Relaxed structures: LiAlSi

Hydrostatic pressure was applied to LiAlSi. The atoms and the lattice relaxed at each pressure.

LiAlSi (F-43m), relaxed in LDA (ABINIT):
{"group": "F-43m", "cell": {"a": 5.836}, "sites": [["Al", "4a", 0, 0, 0], ["Li", "4b", 0, 0, 0.5], ["Si", "4d", 0.25, 0.25, 0.75]]}

LiAlSi (F-43m), relaxed in rSCAN (GPAW):
{"group": "F-43m", "cell": {"a": 5.916}, "sites": [["Al", "4a", 0, 0, 0], ["Li", "4b", 0, 0, 0.5], ["Si", "4d", 0.25, 0.25, 0.75]]}

LiAlSi (F-43m), at 2.5 GPa, relaxed in r2SCAN (VASP):
{"group": "F-43m", "cell": {"a": 5.841}, "sites": [["Al", "4a", 0, 0, 0], ["Li", "4b", 0, 0, 0.5], ["Si", "4d", 0.25, 0.25, 0.75]]}

LiAlSi (F-43m), at 2.5 GPa, relaxed in PBEsol (GPAW):
{"group": "F-43m", "cell": {"a": 5.843}, "sites": [["Al", "4a", 0, 0, 0], ["Li", "4b", 0, 0, 0.5], ["Si", "4d", 0.25, 0.25, 0.75]]}

LiAlSi (F-43m), at 2.5 GPa, relaxed in LDA (ABINIT):
{"group": "F-43m", "cell": {"a": 5.77}, "sites": [["Al", "4a", 0, 0, 0], ["Li", "4b", 0, 0, 0.5], ["Si", "4d", 0.25, 0.25, 0.75]]}

LiAlSi (F-43m), at 2.5 GPa, relaxed in rSCAN (GPAW):
{"group": "F-43m", "cell": {"a": 5.848}, "sites": [["Al", "4a", 0, 0, 0], ["Li", "4b", 0, 0, 0.5], ["Si", "4d", 0.25, 0.25, 0.75]]}

LiAlSi (F-43m), at 5 GPa, relaxed in r2SCAN (VASP):
{"group": "F-43m", "cell": {"a": 5.78}, "sites": [["Al", "4a", 0, 0, 0], ["Li", "4b", 0, 0, 0.5], ["Si", "4d", 0.25, 0.25, 0.75]]}

LiAlSi (F-43m), at 5 GPa, relaxed in PBEsol (GPAW):
{"group": "F-43m", "cell": {"a": 5.783}, "sites": [["Al", "4a", 0, 0, 0], ["Li", "4b", 0, 0, 0.5], ["Si", "4d", 0.25, 0.25, 0.75]]}

LiAlSi (F-43m), at 5 GPa, relaxed in LDA (ABINIT):
{"group": "F-43m", "cell": {"a": 5.713}, "sites": [["Al", "4a", 0, 0, 0], ["Li", "4b", 0, 0, 0.5], ["Si", "4d", 0.25, 0.25, 0.75]]}

LiAlSi (F-43m), at 5 GPa, relaxed in rSCAN (GPAW):
{"group": "F-43m", "cell": {"a": 5.789}, "sites": [["Al", "4a", 0, 0, 0], ["Li", "4b", 0, 0, 0.5], ["Si", "4d", 0.25, 0.25, 0.75]]}

LiAlSi (F-43m), at 7.5 GPa, relaxed in r2SCAN (VASP):
{"group": "F-43m", "cell": {"a": 5.728}, "sites": [["Al", "4a", 0, 0, 0], ["Li", "4b", 0, 0, 0.5], ["Si", "4d", 0.25, 0.25, 0.75]]}

LiAlSi (F-43m), at 7.5 GPa, relaxed in PBEsol (GPAW):
{"group": "F-43m", "cell": {"a": 5.73}, "sites": [["Al", "4a", 0, 0, 0], ["Li", "4b", 0, 0, 0.5], ["Si", "4d", 0.25, 0.25, 0.75]]}

LiAlSi (F-43m), at 7.5 GPa, relaxed in LDA (ABINIT):
{"group": "F-43m", "cell": {"a": 5.662}, "sites": [["Al", "4a", 0, 0, 0], ["Li", "4b", 0, 0, 0.5], ["Si", "4d", 0.25, 0.25, 0.75]]}

LiAlSi (F-43m), at 7.5 GPa, relaxed in rSCAN (GPAW):
{"group": "F-43m", "cell": {"a": 5.736}, "sites": [["Al", "4a", 0, 0, 0], ["Li", "4b", 0, 0, 0.5], ["Si", "4d", 0.25, 0.25, 0.75]]}

LiAlSi (F-43m), at 10 GPa, relaxed in r2SCAN (VASP):
{"group": "F-43m", "cell": {"a": 5.683}, "sites": [["Al", "4a", 0, 0, 0], ["Li", "4b", 0, 0, 0.5], ["Si", "4d", 0.25, 0.25, 0.75]]}

LiAlSi (F-43m), at 10 GPa, relaxed in PBEsol (GPAW):
{"group": "F-43m", "cell": {"a": 5.682}, "sites": [["Al", "4a", 0, 0, 0], ["Li", "4b", 0, 0, 0.5], ["Si", "4d", 0.25, 0.25, 0.75]]}

LiAlSi (F-43m), at 10 GPa, relaxed in LDA (ABINIT):
{"group": "F-43m", "cell": {"a": 5.615}, "sites": [["Al", "4a", 0, 0, 0], ["Li", "4b", 0, 0, 0.5], ["Si", "4d", 0.25, 0.25, 0.75]]}

LiAlSi (F-43m), at 10 GPa, relaxed in rSCAN (GPAW):
{"group": "F-43m", "cell": {"a": 5.689}, "sites": [["Al", "4a", 0, 0, 0], ["Li", "4b", 0, 0, 0.5], ["Si", "4d", 0.25, 0.25, 0.75]]}
